Relaxed structures: TiTaNbC3

In TiTaNbC3, every C atom was replaced by N or Si. Each began in the structure of TiTaNbC3, and the atoms and the lattice relaxed within its symmetry.

TiTaNbC3 (I4mm), relaxed in PBEsol (VASP):
{"group": "I4mm", "cell": {"a": 3.115, "c": 13.186}, "sites": [["C", "2a", 0, 0, 0.1688], ["C", "2a", 0, 0, 0.4983], ["C", "2a", 0, 0, 0.8329], ["Nb", "2a", 0, 0, 0.9965], ["Ta", "2a", 0, 0, 0.6695], ["Ti", "2a", 0, 0, 0.3339]]}

TiTaNbC3 (I4mm), relaxed in r2SCAN (VASP):
{"group": "I4mm", "cell": {"a": 3.144, "c": 13.31}, "sites": [["C", "2a", 0, 0, 0.1694], ["C", "2a", 0, 0, 0.4986], ["C", "2a", 0, 0, 0.8321], ["Nb", "2a", 0, 0, 0.996], ["Ta", "2a", 0, 0, 0.6702], ["Ti", "2a", 0, 0, 0.3338]]}

TiTaNbN3 (I4mm), unstable to distortion according to a learned potential, relaxed in PBEsol (VASP):
{"group": "I4mm", "cell": {"a": 3.064, "c": 12.963}, "sites": [["N", "2a", 0, 0, 0.1709], ["N", "2a", 0, 0, 0.4978], ["N", "2a", 0, 0, 0.8311], ["Nb", "2a", 0, 0, 0.997], ["Ta", "2a", 0, 0, 0.6668], ["Ti", "2a", 0, 0, 0.3364]]}

TiTaNbSi3 (I4mm), relaxed in PBE (GPAW):
{"group": "I4mm", "cell": {"a": 3.633, "c": 15.38}, "sites": [["Nb", "2a", 0, 0, 0.0005], ["Si", "2a", 0, 0, 0.1688], ["Si", "2a", 0, 0, 0.498], ["Si", "2a", 0, 0, 0.8332], ["Ta", "2a", 0, 0, 0.6661], ["Ti", "2a", 0, 0, 0.3334]]}

TiTaNbSi3 (I4mm), relaxed in r2SCAN (VASP):
{"group": "I4mm", "cell": {"a": 3.626, "c": 15.343}, "sites": [["Nb", "2a", 0, 0, 0.0002], ["Si", "2a", 0, 0, 0.1689], ["Si", "2a", 0, 0, 0.4983], ["Si", "2a", 0, 0, 0.8328], ["Ta", "2a", 0, 0, 0.6663], ["Ti", "2a", 0, 0, 0.3334]]}

TiTaNbN3 (I4mm), held on the lattice of TiTaNbC3, relaxed in PBEsol (VASP):
{"group": "I4mm", "cell": {"a": 3.115, "c": 13.186}, "sites": [["N", "2a", 0, 0, 0.1702], ["N", "2a", 0, 0, 0.4989], ["N", "2a", 0, 0, 0.8306], ["Nb", "2a", 0, 0, 0.9956], ["Ta", "2a", 0, 0, 0.6676], ["Ti", "2a", 0, 0, 0.3371]]}
